Computed properties of Si8GeCSn6 (Cm)

Si8GeCSn6 was derived from Si4GeSn3 (Pm; itself made from Si by substitution) by replacing 50% of the Ge by C in an ordered pattern.

How was it computed?
We optimised the atoms and lattice with plane-wave PBE in VASP, keeping the symmetry. We then ran LAK (VASP) on the result. For comparison we relaxed it with the machine-learned potential PET-MAD-S 1.6.

Computing times, on virtual CPUs of a shared server
Method | k-points | One run
PBE (VASP) | 4×5×5 | 2.6 min on 8 CPUs
LAK (VASP) | 4×5×5 | 8.2 min on 8 CPUs
PET-MAD-S 1.6 | n/a | under 1 s on 1 CPU
One run is the wall time to compute the 16-atom cell from scratch, at fixed geometry with those k-points, plus any analysis of its bands, orbitals and charges, which differs between methods.

The density of states is a broadened average over interpolated bands, and can be 20% or more from the value at the Fermi level itself. The formation energy's elemental references include diamond-cubic C.

What does the calculation predict?
Formation energy (eV/atom): PBE gives 0.307, PET-MAD-S 1.6 gives 0.306
Volume per atom (Å³): PBE gives 24.36, PET-MAD-S 1.6 gives 23.76
Bulk modulus (GPa): PET-MAD-S 1.6 gives 68
Density of states within 0.4 eV of E_F (states/eV per atom): PBE gives 0.22, LAK gives 0.16

It has no band gap in PBE, and the states at the Fermi level are mainly Sn p and Si p. The tight-binding model GFN1-xTB has no result, as it failed a test of convergence.

What is known of its stability?
At 0 K, PET-MAD-S 1.6 finds no imaginary vibration at the zone centre. In PBE it is unstable against its elements.

Where are the atoms?
Monoclinic, Cm (No. 8), with a = 14.269 Å, b = 8.248 Å, c = 7.980 Å, β = 123.9°
Si 2a (0.8479, 0, 0.557), 2a (0.3683, 0, 0.626), 2a (0.7653, 0, 0.757), 2a (0.2609, 0, 0.765), 2a (0.3796, 0, 0.130), 2a (0.8627, 0, 0.137), 4b (0.4847, 0.251, 0.236)
C 2a (0.7641, 0, 0.257)
Ge 2a (0.2615, 0, 0.264)
Sn 4b (0.4840, 0.258, 0.738), 4b (0.1428, 0.274, 0.156), 4b (0.1333, 0.253, 0.623)